Computed properties of CaCuAuSn2 (P2/m)

CaCuAuSn2 was built from CaCu2Sn2 (C2/m) by making a 1 + 1 superlattice of Cu and Au (010) planes.

Method
Our DFT code relaxed the cell in r2SCAN, with our DFT code's soft PAW datasets, plane waves to 500 eV, Gaussian smearing of 0.1 eV. A copy was also relaxed with the hybrid HSE06 (our DFT code), PBEsol (our DFT code) and the machine-learned potential PET-MAD-S 1.6.

Computing times, on virtual CPUs of a shared AMD EPYC server
Method | k-points | One run
r2SCAN (our DFT code) | 8×7×3 | 2.2 min on 1 CPU
r2SCAN (GPAW) | 8×7×3 | not given
PBEsol (our DFT code) | 8×7×3 | 90 s on 1 CPU
r2SCAN+D3(BJ) (our DFT code) | 8×7×3 | 61 s on 1 CPU
HSE06 (our DFT code) | 8×7×3 | 1.8 min on 8 CPUs
HSE12s (our DFT code) | 8×7×3 | 2.4 min on 8 CPUs
PET-MAD-S 1.6 | n/a | under 1 s on 1 CPU
One run is the wall time to compute the 10-atom cell from scratch, at fixed geometry with those k-points, plus any analysis of its bands, orbitals and charges, which differs between methods.

HSE06 tends to make a metal's bands too wide and its moments too large, so a GGA is often nearer to measurement. The density of states is a broadened average over interpolated bands, and can be 20% or more from the value at the Fermi level itself.

Properties
Property | r2SCAN | HSE06 | PBEsol | PET-MAD-S 1.6
Formation energy (eV/atom) | −0.419 | −0.416 | −0.433 | −0.406
Volume per atom (Å³) | 22.87 | 23.12 | 22.40 | 22.88
Bulk modulus (GPa) | n/a | n/a | 70 | 68
Density of states within 0.4 eV of E_F (states/eV per atom) | 0.36 | 0.31 | 0.38 | n/a
Shear modulus (GPa) | n/a | n/a | 23 | 21
Debye temperature from elasticity (K) | n/a | n/a | 203 | 192

It has no band gap in r2SCAN. It has none in HSE06 or HSE12s either.

Stability
At 0 K, PBEsol finds no imaginary vibration at the zone centre.

Structure
The crystal is monoclinic (P2/m). Its primitive cell in fractional coordinates:
a, b, c = 4.366, 4.983, 10.613 Å; α, β, γ = 97.73°, 90°, 90°
Ca 0 0 0
Ca 0.5 0.5 0.5
Au 0 0.5993 0.7427
Au 0 0.4007 0.2573
Cu 0.5 0.0976 0.2392
Cu 0.5 0.9024 0.7608
Sn 0 0.0657 0.6382
Sn 0.5 0.5898 0.139
Sn 0 0.9343 0.3618
Sn 0.5 0.4102 0.861